Relaxed structures: NiBr2

In NiBr2, every Ni atom was replaced by Mn or Pd. Each began in the structure of NiBr2, and the atoms and the lattice relaxed within its symmetry.

NiBr2 (R-3m), spin-polarized, relaxed in rev-vdW-DF2 (VASP):
{"group": "R-3m", "cell": {"a": 3.647, "c": 18.175}, "sites": [["Br", "6c", 0, 0, 0.2559], ["Ni", "3a", 0, 0, 0]]}

NiBr2 (R-3m), spin-polarized, relaxed in LDA (Quantum ESPRESSO) (doubtful):
{"group": "R-3m", "cell": {"a": 3.514, "c": 16.773}, "sites": [["Br", "6c", 0, 0, 0.2522], ["Ni", "3a", 0, 0, 0]]}

MnBr2 (R-3m), spin-polarized, not the ground state, relaxed in rev-vdW-DF2 (VASP):
{"group": "R-3m", "cell": {"a": 3.833, "c": 18.745}, "sites": [["Br", "6c", 0, 0, 0.2525], ["Mn", "3a", 0, 0, 0]]}

MnBr2 (R-3m), spin-polarized, not the ground state, relaxed in LDA (SIESTA):
{"group": "R-3m", "cell": {"a": 3.729, "c": 18.2}, "sites": [["Br", "6c", 0, 0, 0.2505], ["Mn", "3a", 0, 0, 0]]}

PdBr2 (R-3m), relaxed in rev-vdW-DF2 (VASP):
{"group": "R-3m", "cell": {"a": 3.808, "c": 17.034}, "sites": [["Br", "6c", 0, 0, 0.2469], ["Pd", "3a", 0, 0, 0]]}

PdBr2 (R-3m), relaxed in LDA (Quantum ESPRESSO):
{"group": "R-3m", "cell": {"a": 3.736, "c": 16.357}, "sites": [["Br", "6c", 0, 0, 0.2457], ["Pd", "3a", 0, 0, 0]]}

PdBr2 (R-3m), held on the lattice of NiBr2, relaxed in rev-vdW-DF2 (VASP):
{"group": "R-3m", "cell": {"a": 3.647, "c": 18.175}, "sites": [["Br", "6c", 0, 0, 0.2464], ["Pd", "3a", 0, 0, 0]]}

PdBr2 (R-3m), held on the lattice of NiBr2, relaxed in LDA (SIESTA):
{"group": "R-3m", "cell": {"a": 3.556, "c": 17.535}, "sites": [["Br", "6c", 0, 0, 0.2437], ["Pd", "3a", 0, 0, 0]]}
